NbZr3C4 (Pmmm)

This crystal was modelled from NbTi3C4 (Pmmm; itself made from TiC by substitution) by replacing Ti by Zr.

We optimised the atoms and lattice with plane-wave r2SCAN in our DFT code, keeping the symmetry. For comparison we relaxed it with PBEsol (our DFT code) and the machine-learned potential MACE-MPA-0.

Computing times, on virtual CPUs of a shared AMD EPYC server
Method | k-points | One run
r2SCAN (our DFT code) | 13×9×6 | 59 s on 1 CPU
PBEsol (our DFT code) | 13×9×6 | 44 s on 1 CPU
SCAN (GPAW) | 13×9×6 | not given
HSE06 (our DFT code) | 11×7×5 | 46 s on 4 CPUs
HISS (our DFT code) | 11×7×5 | 52 s on 4 CPUs
MACE-MPA-0 | n/a | under 1 s on 1 CPU
PBEsol+DMFT (w2dynamics) | 10×8×6 | not given
One run is the wall time to compute the 8-atom cell from scratch, at fixed geometry with those k-points, plus any analysis of its bands, orbitals and charges, which differs between methods. DMFT's k-points and times are for primitive cells, which can have fewer atoms, and one run covers its bands and all the iterations of its loop.

The formation energy's elemental references include diamond-cubic C. The resistivity is only the part that phonons cause in a perfect, ordered crystal, by the Boltzmann equation with harmonic phonons and no thermal expansion. In tests, half of 74 compounds measured 1.1 to 2 times r2SCAN's value, or 1.2 to 2.1 times PBEsol's, in part from their defects. A quarter measured more, carbides often several times as much, and a few about a third less than was computed. The mean over directions is the inverse of the mean conductivity, and is near a polycrystal's value. The density of states is a broadened average over interpolated bands, and can be 20% or more from the value at the Fermi level itself.

The crystal is orthorhombic, Pmmm (No. 47), with a = 3.286 Å, b = 4.642 Å, c = 6.586 Å. Its sites are C 1e (0, 1/2, 0), 2s (1/2, 0, 0.259), 1g (0, 1/2, 1/2); Zr 1a (0, 0, 0), 2t (1/2, 1/2, 0.252); Nb 1c (0, 0, 1/2).

Property | r2SCAN | PBEsol | MACE-MPA-0
Formation energy (eV/atom) | −0.985 | −0.871 | −0.810
Volume per atom (Å³) | 12.56 | 12.24 | 12.71
Resistivity from phonons at 300 K (mean over directions), in μΩ cm | 23.4 | 20.2 | n/a
Bulk modulus (GPa) | n/a | 257 | 291
Density of states at E_F (states/eV per atom) | 0.21 | 0.24 | n/a

It has no band gap in r2SCAN, and the states at the Fermi level are mainly C p, Zr d and Nb d. It has none in HSE06 or HISS either. Dynamical mean-field theory (PBEsol+DMFT in w2dynamics; U = 3 eV and J = 0.48 eV on Nb d) describes the paramagnet at 600 K. Such results depend on U and J. The paramagnet is a Fermi liquid. It has a mass enhancement of 1.0 and no large unscreened d moment.

At 0 K, r2SCAN finds no imaginary vibration in a supercell of 192 atoms.